Relaxed structures: SiO2

Films of SiO2 with (100) faces were cut to different thicknesses. Each has the bulk's composition, and bare surfaces. The in-plane lattice was held at the bulk's, and all atoms relaxed.

The (100) surface of SiO2 (I41/amd), 3.5 Å film, relaxed in r2SCAN (VASP):
12
Lattice="8.4271 0 0 0 3.4885 0 0 0 14.7504" pbc="T T F"
O 0.598 0 6.267
O 5.722 1.744 6.267
O 3.821 0 6.703
O 2.499 1.744 6.703
Si 2.118 0 6.933
Si 4.202 1.744 6.933
Si 8.416 0 7.817
Si 6.331 1.744 7.817
O 6.713 0 8.047
O 8.035 1.744 8.047
O 1.509 0 8.483
O 4.812 1.744 8.483

The (100) surface of SiO2 (I41/amd), 3.5 Å film, relaxed in PBEsol (GPAW):
12
Lattice="8.4961 0 0 0 3.5164 0 0 0 14.7504" pbc="T T F"
O 0.603 0 6.252
O 5.769 1.758 6.252
O 3.852 0 6.696
O 2.52 1.758 6.696
Si 2.134 0 6.933
Si 4.238 1.758 6.933
Si 8.486 0 7.818
Si 6.382 1.758 7.818
O 6.768 0 8.055
O 8.1 1.758 8.055
O 1.521 0 8.499
O 4.851 1.758 8.499

The (100) surface of SiO2 (I41/amd), 5.3 Å film, relaxed in r2SCAN (VASP):
18
Lattice="8.4271 0 0 0 3.4885 0 0 0 16.5008" pbc="T T F"
O 3.86 0 6.215
O 2.46 1.744 6.215
O 0.498 0 6.627
Si 2.118 0 6.632
Si 4.202 1.744 6.632
O 5.822 1.744 6.627
O 2.248 0 8.25
O 6.664 0 8.25
Si 8.38 0 8.25
O 4.073 1.744 8.25
Si 6.367 1.744 8.25
O 8.084 1.744 8.25
O 0.498 0 9.873
Si 2.118 0 9.869
Si 4.202 1.744 9.869
O 5.822 1.744 9.873
O 3.86 0 10.286
O 2.46 1.744 10.286

The (100) surface of SiO2 (I41/amd), 5.3 Å film, relaxed in PBEsol (GPAW):
18
Lattice="8.4961 0 0 0 3.5164 0 0 0 16.5008" pbc="T T F"
O 3.889 0 6.19
O 2.483 1.758 6.19
O 0.5 0 6.603
Si 2.137 0 6.614
Si 4.236 1.758 6.614
O 5.872 1.758 6.603
O 2.26 0 8.25
O 6.723 0 8.25
Si 8.462 0 8.25
O 4.112 1.758 8.25
Si 6.406 1.758 8.25
O 8.146 1.758 8.25
O 0.5 0 9.897
Si 2.137 0 9.887
Si 4.236 1.758 9.887
O 5.872 1.758 9.897
O 3.889 0 10.31
O 2.483 1.758 10.31

The (100) surface of SiO2 (I41/amd), 7.0 Å film, relaxed in r2SCAN (VASP):
24
Lattice="8.4271 0 0 0 3.4885 0 0 0 18.2511" pbc="T T F"
O 0.508 0 6.441
O 3.831 0 6.399
O 2.489 1.744 6.399
O 5.813 1.744 6.441
Si 2.105 0 6.703
Si 4.216 1.744 6.703
Si 0.004 0 8.094
O 6.663 0 8.132
Si 6.317 1.744 8.094
O 8.085 1.744 8.132
O 1.851 0 8.352
O 4.469 1.744 8.352
O 0.256 0 9.9
O 6.064 1.744 9.9
O 3.871 0 10.119
O 2.449 1.744 10.119
Si 2.103 0 10.157
Si 4.217 1.744 10.157
Si 0.002 0 11.549
Si 6.318 1.744 11.549
O 1.599 0 11.81
O 4.721 1.744 11.81
O 6.702 0 11.853
O 8.045 1.744 11.853

The (100) surface of SiO2 (I41/amd), 7.0 Å film, relaxed in PBEsol (GPAW):
24
Lattice="8.4961 0 0 0 3.5164 0 0 0 18.2511" pbc="T T F"
O 0.51 0 6.411
O 3.862 0 6.371
O 2.51 1.758 6.371
O 5.862 1.758 6.411
Si 2.122 0 6.682
Si 4.25 1.758 6.682
Si 0.008 0 8.081
O 6.722 0 8.121
Si 6.364 1.758 8.081
O 8.146 1.758 8.121
O 1.858 0 8.346
O 4.514 1.758 8.346
O 0.266 0 9.905
O 6.106 1.758 9.905
O 3.898 0 10.13
O 2.474 1.758 10.13
Si 2.116 0 10.17
Si 4.256 1.758 10.17
Si 0.002 0 11.57
Si 6.37 1.758 11.57
O 1.614 0 11.84
O 4.758 1.758 11.84
O 6.758 0 11.881
O 8.11 1.758 11.881
